Relaxed structures: Hf2ZrCN2

In Hf2ZrCN2, every Zr atom was replaced by Ti or Mo. Each began in the structure of Hf2ZrCN2, and the atoms and the lattice relaxed within its symmetry.

Hf2ZrCN2 (Imm2), relaxed in PW91 (SIESTA):
{"group": "Imm2", "cell": {"a": 3.258, "b": 4.598, "c": 9.795}, "sites": [["C", "2b", 0, 0.5, 0.6637], ["Hf", "2a", 0, 0, 0.0031], ["Hf", "2a", 0, 0, 0.6665], ["N", "2b", 0, 0.5, 0.0043], ["N", "2b", 0, 0.5, 0.3322], ["Zr", "2a", 0, 0, 0.3302]]}

Hf2TiCN2 (Imm2), relaxed in PW91 (SIESTA):
{"group": "Imm2", "cell": {"a": 3.183, "b": 4.517, "c": 9.546}, "sites": [["C", "2b", 0, 0.5, 0.6716], ["Hf", "2a", 0, 0, 0.0017], ["Hf", "2a", 0, 0, 0.6687], ["N", "2b", 0, 0.5, 0.3325], ["N", "2b", 0, 0.5, 0.9981], ["Ti", "2a", 0, 0, 0.3273]]}

Hf2MoCN2 (Imm2), relaxed in PW91 (SIESTA):
{"group": "Imm2", "cell": {"a": 3.191, "b": 4.517, "c": 9.645}, "sites": [["C", "2b", 0, 0.5, 0.6662], ["Hf", "2a", 0, 0, 0.004], ["Hf", "2a", 0, 0, 0.6723], ["Mo", "2a", 0, 0, 0.3156], ["N", "2b", 0, 0.5, 0.0065], ["N", "2b", 0, 0.5, 0.3353]]}

Hf2TiCN2 (Imm2), held on the lattice of Hf2ZrCN2, relaxed in PW91 (SIESTA):
{"group": "Imm2", "cell": {"a": 3.258, "b": 4.598, "c": 9.795}, "sites": [["C", "2b", 0, 0.5, 0.6704], ["Hf", "2a", 0, 0, 0.0024], ["Hf", "2a", 0, 0, 0.6694], ["N", "2b", 0, 0.5, 0.0006], ["N", "2b", 0, 0.5, 0.3322], ["Ti", "2a", 0, 0, 0.325]]}
